Relaxed structures: TaNb6C7

A uniaxial stress strained TaNb6C7 along [11-20]. Positive strain is tensile. Indices refer to the conventional cell of the ordered crystal (R-3m). On the cubic axes of the simpler crystal in which Nb and Ta aren't told apart, [11-20] is of the type <110>. The atoms and the rest of the lattice relaxed, so that the only stress is the imposed one.

TaNb6C7 (R-3m), +1% uniaxial strain along [11-20], relaxed in PBE:
{"group": "C2/m", "cell": {"a": 5.478, "b": 3.202, "c": 18.168, "beta": 95.65}, "sites": [["C", "2a", 0, 0, 0], ["C", "4i", 0.0714, 0.5, 0.7142], ["C", "4i", 0.1432, 0, 0.4296], ["C", "4i", 0.2143, 0.5, 0.143], ["Nb", "4i", 0.0715, 0, 0.2146], ["Nb", "4i", 0.1429, 0.5, 0.9286], ["Nb", "4i", 0.2144, 0, 0.6431], ["Ta", "2d", 0, 0.5, 0.5]]}

TaNb6C7 (R-3m), +2% uniaxial strain along [11-20], relaxed in PBE:
{"group": "C2/m", "cell": {"a": 5.467, "b": 3.233, "c": 18.117, "beta": 95.54}, "sites": [["C", "2a", 0, 0, 0], ["C", "4i", 0.0715, 0.5, 0.7142], ["C", "4i", 0.1431, 0, 0.4296], ["C", "4i", 0.2143, 0.5, 0.143], ["Nb", "4i", 0.0716, 0, 0.2146], ["Nb", "4i", 0.1429, 0.5, 0.9287], ["Nb", "4i", 0.2145, 0, 0.6431], ["Ta", "2d", 0, 0.5, 0.5]]}

TaNb6C7 (R-3m), +3% uniaxial strain along [11-20], relaxed in PBE:
{"group": "C2/m", "cell": {"a": 5.456, "b": 3.265, "c": 18.068, "beta": 95.44}, "sites": [["C", "2a", 0, 0, 0], ["C", "4i", 0.0715, 0.5, 0.7142], ["C", "4i", 0.1431, 0, 0.4297], ["C", "4i", 0.2143, 0.5, 0.143], ["Nb", "4i", 0.0714, 0, 0.2147], ["Nb", "4i", 0.1427, 0.5, 0.9287], ["Nb", "4i", 0.2143, 0, 0.6432], ["Ta", "2d", 0, 0.5, 0.5]]}

TaNb6C7 (R-3m), +3% uniaxial strain along [11-20], other dimensions held, relaxed in PBE:
{"group": "C2/m", "cell": {"a": 5.491, "b": 3.265, "c": 18.221, "beta": 95.76}, "sites": [["C", "2a", 0, 0, 0], ["C", "4i", 0.0715, 0.5, 0.7142], ["C", "4i", 0.143, 0, 0.4298], ["C", "4i", 0.2143, 0.5, 0.143], ["Nb", "4i", 0.0716, 0, 0.2147], ["Nb", "4i", 0.1429, 0.5, 0.9287], ["Nb", "4i", 0.2144, 0, 0.6431], ["Ta", "2d", 0, 0.5, 0.5]]}
